Crystal record: W2TaSnS8 (P-6m2)

This crystal was derived from W2MoReS8 (P-6m2; itself made from MoS2 by substitution) by replacing Re by Sn, then replacing Mo by Ta.

We optimised the atoms and lattice with plane-wave rev-vdW-DF2 in VASP, keeping the symmetry.

Computing times, on virtual CPUs of a shared Intel Xeon server
Method | k-points | One run
rev-vdW-DF2 (VASP) | 12×12×2 | 2.8 min on 8 CPUs
r2SCAN+rVV10 (VASP) | 12×12×2 | 22 min on 6 CPUs
One run is the wall time to compute the 12-atom cell from scratch, at fixed geometry with those k-points, plus any analysis of its bands, orbitals and charges, which differs between methods.

The formation energy's elemental references include the S8 molecule. The density of states is a broadened average over interpolated bands, and can be 20% or more from the value at the Fermi level itself.

Method | Formation energy (eV/atom) | Volume per atom (Å³) | Density of states within 0.4 eV of E_F (states/eV per atom)
rev-vdW-DF2 | −0.766 | 19.34 | 0.24

It has no band gap in rev-vdW-DF2, and the states at the Fermi level are mainly Ta d and S p.

data_W2TaSnS8
_symmetry_space_group_name_H-M 'P-6m2'
_symmetry_Int_Tables_number 187
_cell_length_a 3.311
_cell_length_b 3.311
_cell_length_c 24.448
_cell_angle_alpha 90
_cell_angle_beta 90
_cell_angle_gamma 120
loop_
_atom_site_label
_atom_site_fract_x
_atom_site_fract_y
_atom_site_fract_z
S1 0.6667 0.3333 0.187
S2 0.3333 0.6667 0.0642
S3 0.6667 0.3333 0.3121
S4 0.3333 0.6667 0.432
Ta1 0.6667 0.3333 0
W1 0.3333 0.6667 0.2495
Sn1 0.6667 0.3333 0.5